Relaxed structures: BaCaIrAgN

Biaxial strain was applied to BaCaIrAgN in the (001) plane. Positive strain is tensile. Indices refer to the conventional cell of the ordered crystal (Imma). The atoms and the rest of the lattice relaxed, so that the only stress is the imposed one.

BaCaIrAgN (Imma), relaxed in BEEF-vdW (VASP):
{"group": "Imma", "cell": {"a": 7.64, "b": 7.745, "c": 7.883}, "sites": [["Ag", "4c", 0.25, 0.25, 0.25], ["Ba", "4a", 0, 0, 0], ["Ca", "4b", 0, 0, 0.5], ["Ir", "4d", 0.25, 0.25, 0.75], ["N", "4e", 0, 0.25, 0.7291]]}

BaCaIrAgN (Imma), relaxed in HISS+SOC (our DFT code):
{"group": "Imma", "cell": {"a": 7.472, "b": 7.688, "c": 7.859}, "sites": [["Ag", "4c", 0.25, 0.25, 0.25], ["Ba", "4a", 0, 0, 0], ["Ca", "4b", 0, 0, 0.5], ["Ir", "4d", 0.25, 0.25, 0.75], ["N", "4e", 0, 0.25, 0.7325]]}

BaCaIrAgN (Imma), -1% biaxial strain in the (001) plane, relaxed in r2SCAN (our DFT code):
{"group": "Imma", "cell": {"a": 7.46, "b": 7.54, "c": 7.878}, "sites": [["Ag", "4c", 0.25, 0.25, 0.25], ["Ba", "4a", 0, 0, 0], ["Ca", "4b", 0, 0, 0.5], ["Ir", "4d", 0.25, 0.25, 0.75], ["N", "4e", 0, 0.25, 0.7277]]}

BaCaIrAgN (Imma), -1% biaxial strain in the (001) plane, relaxed in PBEsol (our DFT code):
{"group": "Imma", "cell": {"a": 7.42, "b": 7.427, "c": 7.767}, "sites": [["Ag", "4b", 0, 0, 0.5], ["Ba", "4c", 0.25, 0.25, 0.25], ["Ca", "4d", 0.25, 0.25, 0.75], ["Ir", "4a", 0, 0, 0], ["N", "4e", 0, 0.25, 0.977]]}

BaCaIrAgN (Imma), -1% biaxial strain in the (001) plane, relaxed in BEEF-vdW (VASP):
{"group": "Imma", "cell": {"a": 7.563, "b": 7.667, "c": 7.955}, "sites": [["Ag", "4c", 0.25, 0.25, 0.25], ["Ba", "4a", 0, 0, 0], ["Ca", "4b", 0, 0, 0.5], ["Ir", "4d", 0.25, 0.25, 0.75], ["N", "4e", 0, 0.25, 0.7281]]}

BaCaIrAgN (Imma), -1% biaxial strain in the (001) plane, relaxed in HISS+SOC (our DFT code):
{"group": "Imma", "cell": {"a": 7.396, "b": 7.611, "c": 7.937}, "sites": [["Ag", "4c", 0.25, 0.25, 0.25], ["Ba", "4a", 0, 0, 0], ["Ca", "4b", 0, 0, 0.5], ["Ir", "4d", 0.25, 0.25, 0.75], ["N", "4e", 0, 0.25, 0.7318]]}

BaCaIrAgN (Imma), -1% biaxial strain in the (001) plane, relaxed in HSE06 (our DFT code):
{"group": "Imma", "cell": {"a": 7.426, "b": 7.594, "c": 7.915}, "sites": [["Ag", "4c", 0.25, 0.25, 0.25], ["Ba", "4a", 0, 0, 0], ["Ca", "4b", 0, 0, 0.5], ["Ir", "4d", 0.25, 0.25, 0.75], ["N", "4e", 0, 0.25, 0.7307]]}

BaCaIrAgN (Imma), -0.5% biaxial strain in the (001) plane, relaxed in r2SCAN (our DFT code):
{"group": "Imma", "cell": {"a": 7.497, "b": 7.579, "c": 7.841}, "sites": [["Ag", "4c", 0.25, 0.25, 0.25], ["Ba", "4a", 0, 0, 0], ["Ca", "4b", 0, 0, 0.5], ["Ir", "4d", 0.25, 0.25, 0.75], ["N", "4e", 0, 0.25, 0.7282]]}

BaCaIrAgN (Imma), -0.5% biaxial strain in the (001) plane, relaxed in PBEsol (our DFT code):
{"group": "Imma", "cell": {"a": 7.458, "b": 7.465, "c": 7.728}, "sites": [["Ag", "4b", 0, 0, 0.5], ["Ba", "4c", 0.25, 0.25, 0.25], ["Ca", "4d", 0.25, 0.25, 0.75], ["Ir", "4a", 0, 0, 0], ["N", "4e", 0, 0.25, 0.9776]]}

BaCaIrAgN (Imma), -0.5% biaxial strain in the (001) plane, relaxed in BEEF-vdW (VASP):
{"group": "Imma", "cell": {"a": 7.602, "b": 7.706, "c": 7.919}, "sites": [["Ag", "4c", 0.25, 0.25, 0.25], ["Ba", "4a", 0, 0, 0], ["Ca", "4b", 0, 0, 0.5], ["Ir", "4d", 0.25, 0.25, 0.75], ["N", "4e", 0, 0.25, 0.7287]]}

BaCaIrAgN (Imma), -0.5% biaxial strain in the (001) plane, relaxed in HISS+SOC (our DFT code):
{"group": "Imma", "cell": {"a": 7.434, "b": 7.65, "c": 7.898}, "sites": [["Ag", "4c", 0.25, 0.25, 0.25], ["Ba", "4a", 0, 0, 0], ["Ca", "4b", 0, 0, 0.5], ["Ir", "4d", 0.25, 0.25, 0.75], ["N", "4e", 0, 0.25, 0.7322]]}

BaCaIrAgN (Imma), -0.5% biaxial strain in the (001) plane, relaxed in HSE06 (our DFT code):
{"group": "Imma", "cell": {"a": 7.464, "b": 7.632, "c": 7.878}, "sites": [["Ag", "4c", 0.25, 0.25, 0.25], ["Ba", "4a", 0, 0, 0], ["Ca", "4b", 0, 0, 0.5], ["Ir", "4d", 0.25, 0.25, 0.75], ["N", "4e", 0, 0.25, 0.7312]]}

BaCaIrAgN (Imma), +0.5% biaxial strain in the (001) plane, relaxed in r2SCAN (our DFT code):
{"group": "Imma", "cell": {"a": 7.573, "b": 7.655, "c": 7.767}, "sites": [["Ag", "4c", 0.25, 0.25, 0.25], ["Ba", "4a", 0, 0, 0], ["Ca", "4b", 0, 0, 0.5], ["Ir", "4d", 0.25, 0.25, 0.75], ["N", "4e", 0, 0.25, 0.7291]]}

BaCaIrAgN (Imma), +0.5% biaxial strain in the (001) plane, relaxed in PBEsol (our DFT code):
{"group": "Imma", "cell": {"a": 7.533, "b": 7.54, "c": 7.651}, "sites": [["Ag", "4b", 0, 0, 0.5], ["Ba", "4c", 0.25, 0.25, 0.25], ["Ca", "4d", 0.25, 0.25, 0.75], ["Ir", "4a", 0, 0, 0], ["N", "4e", 0, 0.25, 0.9785]]}

BaCaIrAgN (Imma), +0.5% biaxial strain in the (001) plane, relaxed in BEEF-vdW (VASP):
{"group": "Imma", "cell": {"a": 7.678, "b": 7.783, "c": 7.848}, "sites": [["Ag", "4c", 0.25, 0.25, 0.25], ["Ba", "4a", 0, 0, 0], ["Ca", "4b", 0, 0, 0.5], ["Ir", "4d", 0.25, 0.25, 0.75], ["N", "4e", 0, 0.25, 0.7295]]}

BaCaIrAgN (Imma), +0.5% biaxial strain in the (001) plane, relaxed in HISS+SOC (our DFT code):
{"group": "Imma", "cell": {"a": 7.508, "b": 7.727, "c": 7.823}, "sites": [["Ag", "4c", 0.25, 0.25, 0.25], ["Ba", "4a", 0, 0, 0], ["Ca", "4b", 0, 0, 0.5], ["Ir", "4d", 0.25, 0.25, 0.75], ["N", "4e", 0, 0.25, 0.7329]]}

BaCaIrAgN (Imma), +0.5% biaxial strain in the (001) plane, relaxed in HSE06 (our DFT code):
{"group": "Imma", "cell": {"a": 7.539, "b": 7.709, "c": 7.805}, "sites": [["Ag", "4c", 0.25, 0.25, 0.25], ["Ba", "4a", 0, 0, 0], ["Ca", "4b", 0, 0, 0.5], ["Ir", "4d", 0.25, 0.25, 0.75], ["N", "4e", 0, 0.25, 0.732]]}

BaCaIrAgN (Imma), +1% biaxial strain in the (001) plane, relaxed in r2SCAN (our DFT code):
{"group": "Imma", "cell": {"a": 7.61, "b": 7.693, "c": 7.732}, "sites": [["Ag", "4c", 0.25, 0.25, 0.25], ["Ba", "4a", 0, 0, 0], ["Ca", "4b", 0, 0, 0.5], ["Ir", "4d", 0.25, 0.25, 0.75], ["N", "4e", 0, 0.25, 0.7295]]}

BaCaIrAgN (Imma), +1% biaxial strain in the (001) plane, relaxed in PBEsol (our DFT code):
{"group": "Imma", "cell": {"a": 7.57, "b": 7.577, "c": 7.613}, "sites": [["Ag", "4b", 0, 0, 0.5], ["Ba", "4c", 0.25, 0.25, 0.25], ["Ca", "4d", 0.25, 0.25, 0.75], ["Ir", "4a", 0, 0, 0], ["N", "4e", 0, 0.25, 0.9789]]}

BaCaIrAgN (Imma), +1% biaxial strain in the (001) plane, relaxed in BEEF-vdW (VASP):
{"group": "Imma", "cell": {"a": 7.716, "b": 7.822, "c": 7.813}, "sites": [["Ag", "4c", 0.25, 0.25, 0.25], ["Ba", "4a", 0, 0, 0], ["Ca", "4b", 0, 0, 0.5], ["Ir", "4d", 0.25, 0.25, 0.75], ["N", "4e", 0, 0.25, 0.7299]]}

BaCaIrAgN (Imma), +1% biaxial strain in the (001) plane, relaxed in HISS+SOC (our DFT code):
{"group": "Imma", "cell": {"a": 7.546, "b": 7.765, "c": 7.787}, "sites": [["Ag", "4c", 0.25, 0.25, 0.25], ["Ba", "4a", 0, 0, 0], ["Ca", "4b", 0, 0, 0.5], ["Ir", "4d", 0.25, 0.25, 0.75], ["N", "4e", 0, 0.25, 0.7332]]}

BaCaIrAgN (Imma), +1% biaxial strain in the (001) plane, relaxed in HSE06 (our DFT code):
{"group": "Imma", "cell": {"a": 7.576, "b": 7.747, "c": 7.77}, "sites": [["Ag", "4c", 0.25, 0.25, 0.25], ["Ba", "4a", 0, 0, 0], ["Ca", "4b", 0, 0, 0.5], ["Ir", "4d", 0.25, 0.25, 0.75], ["N", "4e", 0, 0.25, 0.7323]]}

BaCaIrAgN (Imma), +1% biaxial strain in the (001) plane, other dimensions held, relaxed in r2SCAN (our DFT code):
{"group": "Imma", "cell": {"a": 7.61, "b": 7.693, "c": 7.804}, "sites": [["Ag", "4c", 0.25, 0.25, 0.25], ["Ba", "4a", 0, 0, 0], ["Ca", "4b", 0, 0, 0.5], ["Ir", "4d", 0.25, 0.25, 0.75], ["N", "4e", 0, 0.25, 0.73]]}

BaCaIrAgN (Imma), +1% biaxial strain in the (001) plane, other dimensions held, relaxed in PBEsol (our DFT code):
{"group": "Imma", "cell": {"a": 7.57, "b": 7.577, "c": 7.689}, "sites": [["Ag", "4b", 0, 0, 0.5], ["Ba", "4c", 0.25, 0.25, 0.25], ["Ca", "4d", 0.25, 0.25, 0.75], ["Ir", "4a", 0, 0, 0], ["N", "4e", 0, 0.25, 0.9794]]}

BaCaIrAgN (Imma), +1% biaxial strain in the (001) plane, other dimensions held, relaxed in BEEF-vdW (VASP):
{"group": "Imma", "cell": {"a": 7.716, "b": 7.822, "c": 7.884}, "sites": [["Ag", "4c", 0.25, 0.25, 0.25], ["Ba", "4a", 0, 0, 0], ["Ca", "4b", 0, 0, 0.5], ["Ir", "4d", 0.25, 0.25, 0.75], ["N", "4e", 0, 0.25, 0.7304]]}

BaCaIrAgN (Imma), +1% biaxial strain in the (001) plane, other dimensions held, relaxed in HISS+SOC (our DFT code):
{"group": "Imma", "cell": {"a": 7.546, "b": 7.765, "c": 7.861}, "sites": [["Ag", "4c", 0.25, 0.25, 0.25], ["Ba", "4a", 0, 0, 0], ["Ca", "4b", 0, 0, 0.5], ["Ir", "4d", 0.25, 0.25, 0.75], ["N", "4e", 0, 0.25, 0.7337]]}

BaCaIrAgN (Imma), +1% biaxial strain in the (001) plane, other dimensions held, relaxed in HSE06 (our DFT code):
{"group": "Imma", "cell": {"a": 7.576, "b": 7.747, "c": 7.841}, "sites": [["Ag", "4c", 0.25, 0.25, 0.25], ["Ba", "4a", 0, 0, 0], ["Ca", "4b", 0, 0, 0.5], ["Ir", "4d", 0.25, 0.25, 0.75], ["N", "4e", 0, 0.25, 0.7328]]}
